Crystal record: Mg6TiSe8 (Fm-3m)

Mg6TiSe8 was modelled from Mg6MnO8 (Fm-3m) by replacing Mn by Ti, then replacing O by Se.

VASP relaxed the cell in HSE06, with PBE PAW potentials (Mg, Ti_sv, Se), a 520 eV cutoff, Gaussian smearing of 0.02 eV, 25% exact exchange screened at 0.2 1/Å, and energies, forces and stresses corrected to twice the k-points along each axis by r2SCAN's change. A copy was also relaxed with r2SCAN (VASP) and PBEsol+U (our DFT code; an effective U of 4 eV on Ti d (orthogonalised atomic orbitals)).

Computing times, on virtual CPUs of a shared AMD EPYC server
Method | k-points | One run
HSE06 (VASP) | 2×2×2 | not given
r2SCAN (VASP) | 5×5×5 | not given
PBEsol+U (our DFT code) | 5×5×5 | 22 s on 1 CPU
r2SCAN+rVV10 (our DFT code) | 5×5×5 | 25 s on 1 CPU
TM (VASP) | 5×5×5 | not given
DD-RSH-CAM (our DFT code) | 3×3×3 | 76 s on 2 CPUs
HSE06+BSE (VASP) | 5×5×5 | not given
One run is the wall time to compute the 15-atom cell from scratch, at fixed geometry with those k-points, plus any analysis of its bands, orbitals and charges, which differs between methods. One run of DD-RSH-CAM (our DFT code) leaves out the run for its permittivity. Semilocal runs correct the energies, forces and stresses of HSE06 (VASP) for a coarse k-mesh, and a single run's time leaves them out. The time of a method with +BSE in its name includes its semilocal bands and screening, but not the run whose gap it borrows.

Optical values are for the mean permittivity over polarisations, from direct transitions, broadened by 0.1 eV or more, and lack excitons, local fields and phonons. They have a k-mesh of their own (8×8×8), which can leave them a few per cent off. For HSE06 they come from its own bands, often on a coarser mesh. The onset of absorption is not the band gap. In tests on known crystals, it was typically 23% too low in PBEsol and 8% too low in r2SCAN, but 9% too high with the hybrid HSE06. The HSE06 k-mesh is coarse, which can put its gap about 0.05 eV off.

The crystal is cubic (Fm-3m). Its primitive cell in POSCAR format:
Mg6TiSe8
1.0
0 0 7.679
5.4299 -3.8395 3.8395
5.4299 3.8395 3.8395
Se Mg Ti
8 6 1
Direct
0.25 0.25 0.25
0.75 0.75 0.75
0.7619 0.2381 0.7619
0.7619 0.2381 0.2381
0.2381 0.7619 0.7619
0.7619 0.7619 0.2381
0.2381 0.2381 0.7619
0.2381 0.7619 0.2381
0.5 0 0.5
0.5 0 0
0 0.5 0.5
0 0.5 0
0.5 0.5 0
0 0 0.5
0 0 0

At 0 K, PBEsol in the program VASP finds no imaginary vibration at the zone centre.

Property | Method and value
Band gap (eV) | HSE06 gives 1.77, r2SCAN gives 1.06, PBEsol+U gives 1.51
Formation energy (eV/atom) | HSE06 gives −1.359, r2SCAN gives −1.407
Volume per atom (Å³) | HSE06 gives 21.35, r2SCAN gives 21.41, PBEsol+U gives 21.28
Onset of strong absorption (10 per μm), in eV | HSE06 gives 2.13, r2SCAN gives 1.41

In HSE06 the gap is indirect; the valence edge is mainly Se p; the conduction edge is mainly Ti d. The hybrid DD-RSH-CAM in our DFT code disagrees on the band gap, giving 2.23 eV. Excitons were added by the Bethe-Salpeter equation (HSE06+BSE, in VASP), on r2SCAN bands moved rigidly to the gap of HSE06. In tests, such excitons' binding energies lay 10 to 90% above those of published calculations. The ions are held still. In a polar crystal their screening weakens the real binding, at times severalfold if it is well under 1 eV. HSE06's gap is often 1 to 3 eV too narrow in a wide-gap crystal, and about 1 eV in a thin film, which puts the excitons too low by as much, and an index up to 15% too high. In HSE06+BSE, the lowest direct exciton's binding energy is 0.42 eV, the lowest bright exciton's energy is 1.63 eV and the onset of strong absorption is 1.52 eV. The binding energy counts from the smallest direct gap, and that exciton is dark or weak.